Relaxed structures: Na2Li3F5

Biaxial strain was applied to Na2Li3F5 in the (001) plane. Positive strain is tensile. The atoms and the rest of the lattice relaxed, so that the only stress is the imposed one.

Na2Li3F5 (I4/mmm), -3% biaxial strain in the (001) plane, relaxed in PBEsol (Quantum ESPRESSO):
{"group": "I4/mmm", "cell": {"a": 3.011, "c": 21.37}, "sites": [["F", "2a", 0, 0, 0], ["F", "4e", 0, 0, 0.1917], ["F", "4e", 0, 0, 0.4103], ["Li", "2b", 0, 0, 0.5], ["Li", "4e", 0, 0, 0.0904], ["Na", "4e", 0, 0, 0.3053]]}

Na2Li3F5 (I4/mmm), -1.5% biaxial strain in the (001) plane, relaxed in PBEsol (Quantum ESPRESSO):
{"group": "I4/mmm", "cell": {"a": 3.058, "c": 21.189}, "sites": [["F", "2a", 0, 0, 0], ["F", "4e", 0, 0, 0.1915], ["F", "4e", 0, 0, 0.4104], ["Li", "2b", 0, 0, 0.5], ["Li", "4e", 0, 0, 0.0905], ["Na", "4e", 0, 0, 0.3053]]}

Na2Li3F5 (I4/mmm), +1.5% biaxial strain in the (001) plane, relaxed in PBEsol (Quantum ESPRESSO):
{"group": "I4/mmm", "cell": {"a": 3.151, "c": 20.858}, "sites": [["F", "2a", 0, 0, 0], ["F", "4e", 0, 0, 0.1912], ["F", "4e", 0, 0, 0.4105], ["Li", "2b", 0, 0, 0.5], ["Li", "4e", 0, 0, 0.0907], ["Na", "4e", 0, 0, 0.3051]]}

Na2Li3F5 (I4/mmm), +3% biaxial strain in the (001) plane, relaxed in PBEsol (Quantum ESPRESSO):
{"group": "I4/mmm", "cell": {"a": 3.198, "c": 20.707}, "sites": [["F", "2a", 0, 0, 0], ["F", "4e", 0, 0, 0.1912], ["F", "4e", 0, 0, 0.4105], ["Li", "2b", 0, 0, 0.5], ["Li", "4e", 0, 0, 0.0909], ["Na", "4e", 0, 0, 0.305]]}

Na2Li3F5 (I4/mmm), +3% biaxial strain in the (001) plane, other dimensions held, relaxed in PBEsol (Quantum ESPRESSO):
{"group": "I4/mmm", "cell": {"a": 3.198, "c": 21.022}, "sites": [["F", "2a", 0, 0, 0], ["F", "4e", 0, 0, 0.191], ["F", "4e", 0, 0, 0.4109], ["Li", "2b", 0, 0, 0.5], ["Li", "4e", 0, 0, 0.0903], ["Na", "4e", 0, 0, 0.3056]]}
